Computed properties of Ga3AlSb3As (Pm)

This crystal was built from Ga3AlSb4 (Amm2; itself made from GaSb by substitution) by replacing 25% of the Sb by As in an ordered pattern.

Method
We optimised the atoms and lattice with plane-wave r2SCAN in our DFT code, keeping the symmetry. We then ran the hybrid HSE06 (VASP) on the result. For comparison we relaxed it with PBEsol (our DFT code).

Computing times, on virtual CPUs of a shared AMD EPYC server
Method | k-points | One run
r2SCAN (our DFT code) | 6×4×4 | 99 s on 1 CPU
PBEsol (our DFT code) | 6×4×4 | 62 s on 1 CPU
mBJ (VASP) | 6×4×4 | not given
r2SCANh (VASP) | 3×2×2 | not given
HSE06 (VASP) | 3×2×2 | not given
One run is the wall time to compute the 8-atom cell from scratch, at fixed geometry with those k-points, plus any analysis of its bands, orbitals and charges, which differs between methods.

Spin-orbit coupling is left out of the properties listed below, though the crystal holds Sb.

Properties
Property | Method and value
Band gap (eV) | r2SCAN gives 0.00, HSE06 gives 0.32, PBEsol gives 0.00
Formation energy (eV/atom) | r2SCAN gives −0.275, PBEsol gives −0.149
Volume per atom (Å³) | r2SCAN gives 27.43, PBEsol gives 27.18
Bulk modulus (GPa) | PBEsol gives 55

It has no band gap in r2SCAN. mBEEF in the program VASP has no result, as its relaxation didn't settle in 14 steps.

Stability
At 0 K, r2SCAN finds no imaginary vibration at the zone centre. Its r2SCAN energy of mixing from Ga3AlSb4 and Ga3AlAs4 in the Amm2 structure is +28 meV/atom.

Structure
The crystal is monoclinic (Pm). Its primitive cell in POSCAR format:
Ga3AlSb3As
1.0
4.2677 0 0
0 4.2636 6.0252
0 -4.269 6.0291
Al Ga As Sb
1 3 1 3
Direct
0.5 0.9825 0.0075
0 0.5083 0.0079
0.5 0.5059 0.4854
0 0.0017 0.4989
0.5 0.6234 0.1256
0 0.6266 0.6238
0 0.1253 0.1248
0.5 0.1262 0.626